Relaxed structures: Cu3P

In Cu3P, one P atom in 6 was replaced by Si, S or Sb. All runs used one cell of 24 atoms, in which the atoms and the lattice relaxed.

Cu3P (P63cm), relaxed in PBEsol:
{"group": "P6_3cm", "cell": {"a": 6.854, "c": 7.099}, "sites": [["Cu", "2a", 0, 0, 0.4963], ["Cu", "4b", "1/3", "2/3", 0.1436], ["Cu", "6c", 0, 0.2725, 0.248], ["Cu", "6c", 0, 0.3822, 0.9016], ["P", "6c", 0, 0.3309, 0.5752]]}

Si substituting for P in Cu3P (P63cm), 1 in 6, relaxed in PBEsol:
24
Lattice="6.8417 0 -0.033 -3.4208 5.9387 0.0165 -0.034 0 7.1099" pbc="T T T"
P 4.58 0 0.493
P 1.114 1.977 0.534
P 4.535 3.961 0.517
Cu 3.416 1.969 1.02
Cu -0.005 3.97 1.037
Cu 1.854 0 1.721
Cu 2.498 4.288 1.749
Cu -0.922 1.651 1.766
Cu 4.237 0 2.79
Cu 1.409 2.164 2.889
Cu -2.012 3.775 2.906
Cu 6.794 0 3.494
Si 2.261 0 4.067
P 5.681 1.961 4.063
P 2.26 3.977 4.079
Cu 3.407 2.014 4.587
Cu -0.013 3.925 4.603
Cu 4.822 0 5.239
Cu 0.903 1.615 5.311
Cu 4.324 4.324 5.295
Cu 2.547 0 6.416
Cu 5.48 2.248 6.389
Cu 2.059 3.691 6.405
Cu 6.782 0 7.017

Si substituting for P in Cu3P (P63cm), 1 in 6, relaxed in r2SCAN:
24
Lattice="6.8971 0 -0.0267 -3.4485 5.977 0.0134 -0.0276 0 7.1468" pbc="T T T"
P 4.617 0 0.5
P 1.116 1.996 0.55
P 4.564 3.981 0.536
Cu 3.432 1.975 0.98
Cu -0.016 4.002 0.993
Cu 1.872 0 1.74
Cu -0.925 1.669 1.792
Cu 2.523 4.308 1.779
Cu 4.265 0 2.797
Cu 1.46 2.15 2.92
Cu -1.989 3.827 2.933
Cu 6.856 0 3.547
Si 2.287 0 4.097
P -1.154 1.979 4.124
P 2.294 3.998 4.11
Cu 3.454 2.024 4.569
Cu 0.005 3.953 4.583
Cu 4.839 0 5.262
Cu 0.917 1.618 5.358
Cu -2.531 4.359 5.371
Cu 2.572 0 6.447
Cu 5.498 2.246 6.425
Cu 2.049 3.731 6.439
Cu 6.841 0 7.089

S substituting for P in Cu3P (P63cm), 1 in 6, relaxed in PBEsol:
24
Lattice="6.9457 0 0.0578 -3.4729 5.8627 -0.0289 0.0606 0 7.1694" pbc="T T T"
Cu 0.037 0 0.048
P 4.716 0 0.555
P 1.207 1.922 0.606
P -2.266 3.941 0.577
Cu 3.498 1.951 0.906
Cu 0.025 3.912 0.877
Cu 2.466 4.204 1.742
Cu 1.954 0 1.798
Cu 5.939 1.659 1.771
Cu 4.386 0 2.893
Cu 1.023 2.433 2.906
Cu 4.496 3.43 2.935
Cu 6.963 0 3.503
S 2.421 0 4.092
P -1.074 1.995 4.083
P 2.399 3.868 4.112
Cu 0.108 3.919 4.845
Cu 3.581 1.944 4.874
Cu 5.31 0 5.406
Cu 0.94 1.514 5.412
Cu 4.413 4.348 5.441
Cu -1.293 2.302 6.401
Cu 2.18 3.561 6.43
Cu 2.801 0 6.507

S substituting for P in Cu3P (P63cm), 1 in 6, relaxed in r2SCAN (doubtful: this method may have relaxed the cell to another structure than the given one):
24
Lattice="7.4541 0 -0.0142 -3.727 5.8152 0.0071 -0.0082 0 7.0393" pbc="T T T"
Cu 7.448 0 0.41
P 5.144 0 0.588
P 1.517 1.838 0.612
Cu 3.824 2.053 0.618
Cu 0.097 3.762 0.625
P -2.21 3.977 0.619
Cu 6.085 1.838 1.672
Cu 2.358 3.977 1.679
Cu 2.107 0 1.901
Cu 0.868 2.289 2.794
Cu 4.595 3.526 2.787
Cu 4.642 0 2.866
Cu 7.22 0 3.237
P -1.176 2.054 3.974
P 2.551 3.762 3.967
S 2.698 0 4.102
Cu 3.969 1.964 4.697
Cu 0.242 3.851 4.704
Cu 5.856 0 5.344
Cu 0.68 1.355 5.437
Cu 4.407 4.46 5.43
Cu -1.488 2.442 6.183
Cu 2.239 3.373 6.176
Cu 3.324 0 6.288

Sb substituting for P in Cu3P (P63cm), 1 in 6, relaxed in PBEsol:
24
Lattice="7.0179 0 0.0162 -3.509 5.9351 -0.0081 0.0168 0 7.2297" pbc="T T T"
Cu 6.984 0 0.027
P 4.759 0 0.48
P 1.167 1.994 0.601
P 4.676 3.941 0.609
Cu 3.503 1.944 0.906
Cu -0.005 3.991 0.898
Cu 1.834 0 1.646
Cu -1.002 1.767 1.743
Cu 2.507 4.168 1.751
Cu 4.562 0 2.738
Cu 1.109 2.335 2.986
Cu 4.618 3.6 2.994
Cu 6.945 0 3.502
Sb 2.457 0 4.059
P -1.125 2 4.131
P 2.384 3.935 4.139
Cu 0.116 3.827 4.945
Cu 3.625 2.108 4.953
Cu 5.2 0 5.348
Cu 0.946 1.556 5.51
Cu -2.563 4.379 5.502
Cu 5.69 2.27 6.512
Cu 2.181 3.665 6.504
Cu 2.776 0 6.575

Sb substituting for P in Cu3P (P63cm), 1 in 6, relaxed in r2SCAN:
24
Lattice="7.0755 0 0.0088 -3.5377 6.0113 -0.0044 0.0093 0 7.2483" pbc="T T T"
Cu 6.998 0 0.05
P 4.761 0 0.513
P 1.18 2.012 0.6
P 4.718 3.999 0.604
Cu 3.534 1.987 0.855
Cu -0.003 4.025 0.85
Cu 1.788 0 1.687
Cu -0.988 1.792 1.76
Cu 2.55 4.22 1.764
Cu 4.645 0 2.782
Cu 1.207 2.305 2.982
Cu 4.744 3.706 2.986
Cu 7.006 0 3.577
Sb 2.489 0 4.101
P -1.134 2.01 4.138
P 2.403 4.001 4.143
Cu 3.674 2.169 4.848
Cu 0.136 3.843 4.844
Cu 5.206 0 5.406
Cu 0.903 1.558 5.544
Cu 4.441 4.453 5.548
Cu 5.699 2.327 6.497
Cu 2.162 3.684 6.493
Cu 2.738 0 6.632
